Computed properties of CrCu3 (Pm-3m)

This crystal was built from CrIr3 (Pm-3m) by replacing Ir by Cu.

r2SCAN: meta-GGA DFT (VASP), gave the structure
HSE06: hybrid DFT (VASP), at the r2SCAN geometry
PBEsol: plane-wave DFT (VASP), relaxed for itself
PET-OMat-S: machine-learned potential, relaxed for itself

Computing times, on virtual CPUs of a shared AMD EPYC server
Method | k-points | One run
r2SCAN (VASP) | 11×11×11 | not given
r2SCAN (GPAW) | 11×11×11 | 3.3 min on 8 CPUs
PBEsol (VASP) | 11×11×11 | not given
r2SCAN+SOC (VASP) | 11×11×11 | not given
LAK (VASP) | 11×11×11 | not given
HSE06 (VASP) | 10×10×10 | not given
PET-OMat-S | n/a | under 1 s on 1 CPU
PBEsol+DMFT (w2dynamics) | 18×18×18 | not given
One run is the wall time to compute the 4-atom cell from scratch, at fixed geometry with those k-points, plus any analysis of its bands, orbitals and charges, which differs between methods. HSE06 (VASP) takes its exact exchange from every second k-point along each axis. DMFT's k-points and times are for primitive cells, which can have fewer atoms, and one run covers its bands and all the iterations of its loop.

r2SCAN: This metal's shear constants change too much with the k-mesh or smearing to give. r2SCAN tends to overstate a metal's moments. HSE06 tends to make a metal's bands too wide and its moments too large, so a GGA is often nearer to measurement. The density of states is a broadened average over interpolated bands, and can be 20% or more from the value at the Fermi level itself. Bulk CrCu3 was computed with parallel spins. At its relaxed geometry under PBEsol, the lower of two antiparallel starts ends about 105 meV per magnetic atom lower, so the moment, gap and stability given are not the ground state's.

Property | r2SCAN | HSE06 | PBEsol | PET-OMat-S
Formation energy (eV/atom) | 0.157 | n/a | 0.292 | 0.239
Spin moment per atom (μB) | 1.09 | 1.15 | 1.03 | n/a
Volume per atom (Å³) | 12.60 | n/a | 12.25 | 12.72
Bulk modulus (GPa) | 136 | n/a | 145 | 107
Density of states at E_F (states/eV per atom) | 0.40 | 0.24 | 0.62 | n/a
Shear modulus (GPa) | n/a | n/a | 53 | 38
Debye temperature from elasticity (K) | n/a | n/a | 369 | 315
Highest phonon at Γ (cm⁻¹) | n/a | n/a | 265 | 256

It has no band gap in r2SCAN, and the states at the Fermi level are mainly Cu d and Cr d. It has none in HSE06 either. Dynamical mean-field theory (PBEsol+DMFT in w2dynamics; U = 4.5 eV and J = 0.7 eV on Cr d) describes the paramagnet at 600 K. Such results depend on U and J. The paramagnet is a bad metal, in which d electrons of Cr scatter too strongly to form quasiparticles, so it has no mass enhancement. It has unscreened d moments of up to 4.2 μB.

At 0 K, PBEsol finds no imaginary vibration at the zone centre. In r2SCAN it is unstable against its elements.

Cubic, Pm-3m (No. 221), with a = 3.694 Å
Cr 1a (0, 0, 0)
Cu 3c (0, 1/2, 1/2)